Relaxed structures: HfZrSi2O8

Biaxial strain was applied to HfZrSi2O8 in the (001) plane. Positive strain is tensile. The atoms and the rest of the lattice relaxed, so that the only stress is the imposed one.

HfZrSi2O8 (I-4m2), -1.5% biaxial strain in the (001) plane, relaxed in PBEsol (VASP):
{"group": "I-4m2", "cell": {"a": 6.491, "c": 6.034}, "sites": [["Hf", "2a", 0, 0, 0], ["O", "8i", 0, 0.1849, 0.6819], ["O", "8i", 0, 0.313, 0.0702], ["Si", "2b", 0, 0, 0.5], ["Si", "2c", 0, 0.5, 0.25], ["Zr", "2d", 0, 0.5, 0.75]]}

HfZrSi2O8 (I-4m2), -3% biaxial strain in the (001) plane, relaxed in PBEsol (VASP):
{"group": "I-4m2", "cell": {"a": 6.392, "c": 6.105}, "sites": [["Hf", "2a", 0, 0, 0], ["O", "8i", 0, 0.1857, 0.6808], ["O", "8i", 0, 0.3123, 0.0712], ["Si", "2b", 0, 0, 0.5], ["Si", "2c", 0, 0.5, 0.25], ["Zr", "2d", 0, 0.5, 0.75]]}

HfZrSi2O8 (I-4m2), -4.5% biaxial strain in the (001) plane, relaxed in PBEsol (VASP):
{"group": "I-4m2", "cell": {"a": 6.293, "c": 6.188}, "sites": [["Hf", "2a", 0, 0, 0], ["O", "8i", 0, 0.1863, 0.6795], ["O", "8i", 0, 0.3118, 0.0723], ["Si", "2b", 0, 0, 0.5], ["Si", "2c", 0, 0.5, 0.25], ["Zr", "2d", 0, 0.5, 0.75]]}

HfZrSi2O8 (I-4m2), -4.5% biaxial strain in the (001) plane, other dimensions held, relaxed in PBEsol (VASP):
{"group": "I-4m2", "cell": {"a": 6.293, "c": 5.974}, "sites": [["Hf", "2a", 0, 0, 0], ["O", "8i", 0, 0.1863, 0.6817], ["O", "8i", 0, 0.3117, 0.0704], ["Si", "2b", 0, 0, 0.5], ["Si", "2c", 0, 0.5, 0.25], ["Zr", "2d", 0, 0.5, 0.75]]}
